Crystal record: MnZn2Ta2O8 (C2/c)

The starting structure is Materials Project mp-18369.

VASP relaxed the atoms and the lattice in PBE+U, with PBE PAW potentials (O, Mn_pv, Zn, Ta_pv), a 520 eV cutoff, Gaussian smearing of 0.05 eV, U = 3.9 eV on Mn d and 4×4×4 k-points along the computed cell's own vectors. r2SCAN was run once at that geometry, with no U, from the same starting spins. The spins are collinear and spin–orbit coupling is left out, so no moment has an orbital part. An atom's moment is the part within a sphere round it, so the atoms' moments needn't add up to the cell's. In a test, such moments on V to Ni lay typically 0.2 to 0.4 μB from measured ordered moments. In a test, a search of spin orders like the one below ended with antiparallel spins for three in four known antiferromagnets, and with parallel ones for seven in eight ferromagnets.

Computing times, on virtual CPUs of a shared Intel Xeon server
Method | k-points | Work | Runs | Total CPU time
PBE+U (VASP) | 4×4×4 | 1 cell of 26 atoms, relaxed | 5 | 5 h
r2SCAN (VASP) | 4×4×4 | 1 cell of 26 atoms, fixed geometry | 1 | 2.3 h
A total includes any relaxation, mostly from another method's geometry, and further runs for band edges, spin states, other properties or references, whose cells and meshes can differ.

The PBE+U formation energy is against the pure elements, each relaxed by the same method but with no U on Mn. It includes the fitted corrections of Wang et al. (2021) that the Materials Project uses: −0.687 eV for each O and −1.668 eV for each Mn. In a test on known compounds, such values lay typically 0.05 eV per atom from measured enthalpies, and over 0.18 in one case of ten. It doesn't show whether the crystal is stable against other compounds.

The crystal is monoclinic (C2/c). Its 26-atom cell in fractional coordinates:
a, b, c = 10.272, 10.272, 5.317 Å; α, β, γ = 90.13°, 90.13°, 33.81°
O 0.9614 0.1825 0.5628
O 0.8175 0.0386 0.9372
O 0.0386 0.8175 0.4372
O 0.1825 0.9614 0.0628
O 0.6884 0.4329 0.0952
O 0.5671 0.3116 0.4048
O 0.3116 0.5671 0.9048
O 0.4329 0.6884 0.5952
O 0.0735 0.2833 0.9298
O 0.7167 0.9265 0.5702
O 0.5447 0.8439 0.8587
O 0.1561 0.4553 0.6413
O 0.4553 0.1561 0.1413
O 0.8439 0.5447 0.3587
O 0.2833 0.0735 0.4298
O 0.9265 0.7167 0.0702
Mn 0.3475 0.6525 0.25
Mn 0.6525 0.3475 0.75
Zn 0.1293 0.4338 0.2705
Zn 0.5662 0.8707 0.2295
Zn 0.8707 0.5662 0.7295
Zn 0.4338 0.1293 0.7705
Ta 0.9609 0.2732 0.2307
Ta 0.7268 0.0391 0.2693
Ta 0.0391 0.7268 0.7693
Ta 0.2732 0.9609 0.7307

Spin moments in μB, in the same order of atoms:
PBE+U: 0.00 0.00 0.00 0.00 0.00 0.00 0.00 0.00 0.00 0.00 0.00 0.00 0.00 0.00 0.00 0.00 4.62 −4.62 0.00 0.00 0.00 0.00 0.00 0.00 0.00 0.00
r2SCAN: −0.01 −0.01 0.01 0.01 0.00 0.00 0.00 0.00 0.00 0.00 0.00 0.00 0.00 0.00 0.00 0.00 4.54 −4.54 0.00 0.00 0.00 0.00 0.00 0.00 0.00 0.00

Net spin moment of the 26-atom cell: PBE+U gives 0.00 μB, r2SCAN gives 0.00 μB
Formation energy: PBE+U gives −2.683 eV/atom
Volume: PBE+U gives 12.01 Å³ per atom

In PBE+U the state given has antiparallel spins that cancel, and a gap at the computed k-points. Its spins started with sizes of 5 μB on Mn. The crystal was first relaxed from a start with parallel spins, and one other pattern of signs was then tried at that geometry. That lay 8 meV per atom of Mn below the first state, so it was relaxed in its turn and is the one given. The first had parallel spins, with a net moment of 10.00 μB for this cell. So small a difference leaves the true order open. The relaxation kept the symmetry of the atoms and their starting spins. Any distortions of under 0.02 Å were then averaged out.